Relaxed structures: MgPt2Ga

In MgPt2Ga, every Pt atom was replaced by Ni, Pd, Ir or Au. Each began in the structure of MgPt2Ga, and the atoms and the lattice relaxed within its symmetry.

MgPt2Ga (P4/mmm), relaxed in PBEsol (our DFT code):
{"group": "P4/mmm", "cell": {"a": 4.04, "c": 3.623}, "sites": [["Ga", "1c", 0.5, 0.5, 0], ["Mg", "1a", 0, 0, 0], ["Pt", "2e", 0, 0.5, 0.5]]}

MgPt2Ga (P4/mmm), relaxed in TM (VASP):
{"group": "P4/mmm", "cell": {"a": 4.039, "c": 3.611}, "sites": [["Ga", "1c", 0.5, 0.5, 0], ["Mg", "1a", 0, 0, 0], ["Pt", "2e", 0, 0.5, 0.5]]}

MgNi2Ga (P4/mmm), relaxed in TM (VASP):
{"group": "P4/mmm", "cell": {"a": 3.897, "c": 3.279}, "sites": [["Ga", "1c", 0.5, 0.5, 0], ["Mg", "1a", 0, 0, 0], ["Ni", "2e", 0, 0.5, 0.5]]}

MgNi2Ga (P4/mmm), relaxed in r2SCAN (our DFT code):
{"group": "P4/mmm", "cell": {"a": 3.918, "c": 3.277}, "sites": [["Ga", "1c", 0.5, 0.5, 0], ["Mg", "1a", 0, 0, 0], ["Ni", "2e", 0, 0.5, 0.5]]}

MgPd2Ga (P4/mmm), relaxed in PBEsol (our DFT code):
{"group": "P4/mmm", "cell": {"a": 4.162, "c": 3.4}, "sites": [["Ga", "1c", 0.5, 0.5, 0], ["Mg", "1a", 0, 0, 0], ["Pd", "2e", 0, 0.5, 0.5]]}

MgPd2Ga (P4/mmm), relaxed in TM (VASP) (doubtful: it relaxed to a cell whose proportions differ from the given one's by over 8%):
{"group": "P4/mmm", "cell": {"a": 4.349, "c": 3.114}, "sites": [["Ga", "1c", 0.5, 0.5, 0], ["Mg", "1a", 0, 0, 0], ["Pd", "2e", 0, 0.5, 0.5]]}

MgPd2Ga (P4/mmm), relaxed in r2SCAN (our DFT code) (doubtful: it relaxed to a cell whose proportions differ from the given one's by over 8%):
{"group": "P4/mmm", "cell": {"a": 4.359, "c": 3.137}, "sites": [["Ga", "1c", 0.5, 0.5, 0], ["Mg", "1a", 0, 0, 0], ["Pd", "2e", 0, 0.5, 0.5]]}

MgIr2Ga (P4/mmm), relaxed in TM (VASP):
{"group": "P4/mmm", "cell": {"a": 4.28, "c": 3.046}, "sites": [["Ga", "1c", 0.5, 0.5, 0], ["Ir", "2e", 0, 0.5, 0.5], ["Mg", "1a", 0, 0, 0]]}

MgIr2Ga (P4/mmm), relaxed in HSE06 (our DFT code):
{"group": "P4/mmm", "cell": {"a": 4.289, "c": 3.039}, "sites": [["Ga", "1c", 0.5, 0.5, 0], ["Ir", "2e", 0, 0.5, 0.5], ["Mg", "1a", 0, 0, 0]]}

MgAu2Ga (P4/mmm), relaxed in TM (VASP):
{"group": "P4/mmm", "cell": {"a": 4.314, "c": 3.574}, "sites": [["Au", "2e", 0, 0.5, 0.5], ["Ga", "1c", 0.5, 0.5, 0], ["Mg", "1a", 0, 0, 0]]}

MgAu2Ga (P4/mmm), relaxed in r2SCAN (our DFT code):
{"group": "P4/mmm", "cell": {"a": 4.355, "c": 3.592}, "sites": [["Au", "2e", 0, 0.5, 0.5], ["Ga", "1c", 0.5, 0.5, 0], ["Mg", "1a", 0, 0, 0]]}

MgAu2Ga (P4/mmm), relaxed in HSE06 (our DFT code):
{"group": "P4/mmm", "cell": {"a": 4.446, "c": 3.481}, "sites": [["Au", "2e", 0, 0.5, 0.5], ["Ga", "1c", 0.5, 0.5, 0], ["Mg", "1a", 0, 0, 0]]}

MgNi2Ga (P4/mmm), held on the lattice of MgPt2Ga, spin-polarized, relaxed in PBEsol (our DFT code):
{"group": "P4/mmm", "cell": {"a": 4.04, "c": 3.623}, "sites": [["Ga", "1c", 0.5, 0.5, 0], ["Mg", "1a", 0, 0, 0], ["Ni", "2e", 0, 0.5, 0.5]]}

MgNi2Ga (P4/mmm), held on the lattice of MgPt2Ga, spin-polarized, relaxed in r2SCAN (our DFT code):
{"group": "P4/mmm", "cell": {"a": 4.06, "c": 3.622}, "sites": [["Ga", "1c", 0.5, 0.5, 0], ["Mg", "1a", 0, 0, 0], ["Ni", "2e", 0, 0.5, 0.5]]}

MgNi2Ga (P4/mmm), held on the lattice of MgPt2Ga, spin-polarized, relaxed in HSE06 (our DFT code):
{"group": "P4/mmm", "cell": {"a": 4.064, "c": 3.614}, "sites": [["Ga", "1c", 0.5, 0.5, 0], ["Mg", "1a", 0, 0, 0], ["Ni", "2e", 0, 0.5, 0.5]]}
